Relaxed structures: Na7Al3O8

In Na7Al3O8, one Al atom in 6 (site 2 of 3) was replaced by Si or Ga. All runs used one cell of 36 atoms, in which the atoms and the lattice relaxed.

Si substituting for Al (site 2 of 3) in Na7Al3O8 (P-1), 1 in 6, relaxed in r2SCAN:
36
Lattice="5.8403 -0.0216 -0.0203 2.559 7.5158 -0.0082 0.0011 4.1897 10.5709" pbc="T T T"
Na 4.066 1.035 0.629
Na 5.631 3.914 0.598
O 3.683 4.936 1.055
Al 2.216 5.817 1.375
Al 1.174 1.355 1.697
O 2.639 7.491 1.699
O 2.697 1.029 2.486
O 6.033 2.568 2.513
Na 5.023 6.185 2.517
O 7.151 5.223 2.749
Na 3.472 3.367 2.822
Na 7.256 8.177 3.501
Al 6.414 3.879 3.689
O 4.914 4.526 4.359
Na 2.827 5.502 4.661
Na 4.468 8.705 4.673
O 1.819 3.423 4.849
Na 3.899 3.013 5.821
O 6.654 8.194 5.776
Na 5.509 6.124 5.866
O 3.36 7.251 6.256
Si 1.952 7.797 6.881
Na 1.164 3.463 6.972
O 1.294 6.556 7.788
Na 4.897 8.374 7.799
O 2.298 9.05 7.932
Na 3.375 5.457 8.099
O 5.689 10.638 8.067
O 5.783 4.19 8.715
Al 7.227 10.332 8.814
Al 6.209 5.848 9.155
O 4.758 6.744 9.464
Na 2.787 7.787 9.999
Na 4.375 10.767 10.023
O 1.51 5.901 10.538
O 6.985 9.881 10.499

Si substituting for Al (site 2 of 3) in Na7Al3O8 (P-1), 1 in 6, relaxed in PBEsol:
36
Lattice="5.87 -0.025 -0.0126 2.5677 7.536 -0.0066 0.0125 4.1993 10.5853" pbc="T T T"
Na 4.094 1.013 0.626
Na 5.648 3.924 0.597
O 3.692 4.95 1.063
Al 2.223 5.841 1.388
Al 1.19 1.367 1.694
O 2.653 7.523 1.708
O 2.719 1.035 2.488
O 6.081 2.59 2.515
Na 5.046 6.205 2.519
Na 3.496 3.372 2.827
O 7.187 5.271 2.79
Na 7.288 8.186 3.513
Al 6.455 3.897 3.707
O 4.941 4.533 4.377
Na 2.849 5.519 4.678
Na 4.473 8.738 4.675
O 1.837 3.44 4.862
Na 3.931 3.014 5.836
O 6.691 8.211 5.785
Na 5.552 6.134 5.873
O 3.384 7.272 6.259
Si 1.964 7.809 6.888
Na 1.18 3.477 6.984
O 1.306 6.542 7.776
Na 4.93 8.388 7.815
O 2.306 9.056 7.96
Na 3.401 5.463 8.119
O 5.718 10.656 8.087
O 5.819 4.186 8.73
Al 7.261 10.348 8.842
Al 6.249 5.852 9.169
O 4.793 6.754 9.481
Na 2.817 7.798 10.025
Na 4.391 10.796 10.04
O 1.538 5.909 10.539
O 7.013 9.914 10.54

Ga substituting for Al (site 2 of 3) in Na7Al3O8 (P-1), 1 in 6, relaxed in r2SCAN:
36
Lattice="5.859 -0.001 0.0212 2.5936 7.5143 0.0095 0.0903 4.1832 10.4738" pbc="T T T"
O 6.901 5.792 0.135
Na 4.138 0.912 0.514
Na 5.626 3.913 0.606
O 3.641 4.895 1.128
Al 2.218 5.836 1.459
Al 1.246 1.386 1.649
O 2.776 7.492 1.714
O 2.78 1.045 2.401
O 6.175 2.644 2.522
Na 5.049 6.201 2.499
Na 3.55 3.32 2.857
O 7.201 5.372 2.935
Na 7.342 8.165 3.478
Al 6.484 3.926 3.746
O 4.95 4.491 4.383
Na 4.577 8.725 4.637
Na 2.909 5.483 4.711
O 1.836 3.441 4.885
O 6.635 8.29 5.594
Na 5.666 6.193 5.743
Na 3.928 3.004 5.847
O 3.645 7.162 6.073
Ga 2.061 7.774 6.75
Na 1.205 3.618 7.032
O 1.33 6.215 7.553
Na 4.965 8.393 7.633
Na 3.518 5.496 7.981
O 2.432 9.071 8.06
O 5.778 10.645 8.095
O 5.754 4.206 8.849
Al 7.295 10.311 8.883
Al 6.316 5.859 9.063
O 4.902 6.818 9.372
Na 2.932 7.771 9.926
Na 4.398 10.738 9.967
O 1.612 5.933 10.4

Ga substituting for Al (site 2 of 3) in Na7Al3O8 (P-1), 1 in 6, relaxed in PBEsol:
36
Lattice="5.8786 -0.0056 0.0194 2.5964 7.5406 0.0078 0.0839 4.1978 10.5052" pbc="T T T"
O 6.912 5.81 0.13
Na 4.145 0.918 0.527
Na 5.641 3.926 0.603
O 3.653 4.924 1.12
Al 2.22 5.863 1.456
Al 1.243 1.393 1.655
O 2.762 7.528 1.723
O 2.781 1.05 2.417
O 6.184 2.654 2.521
Na 5.065 6.225 2.502
Na 3.546 3.343 2.854
O 7.221 5.388 2.937
Na 7.353 8.199 3.492
Al 6.5 3.937 3.751
O 4.96 4.507 4.39
Na 2.912 5.506 4.724
Na 4.575 8.757 4.655
O 1.84 3.454 4.895
O 6.648 8.312 5.612
Na 5.676 6.208 5.762
Na 3.947 3.008 5.858
O 3.649 7.184 6.095
Ga 2.059 7.8 6.773
Na 1.211 3.621 7.045
O 1.325 6.234 7.576
Na 4.983 8.407 7.664
Na 3.518 5.51 8.007
O 2.439 9.096 8.088
O 5.793 10.676 8.106
O 5.785 4.205 8.866
Al 7.313 10.34 8.903
Al 6.331 5.869 9.094
O 4.906 6.825 9.409
Na 2.934 7.794 9.957
Na 4.408 10.768 9.983
O 1.619 5.951 10.432
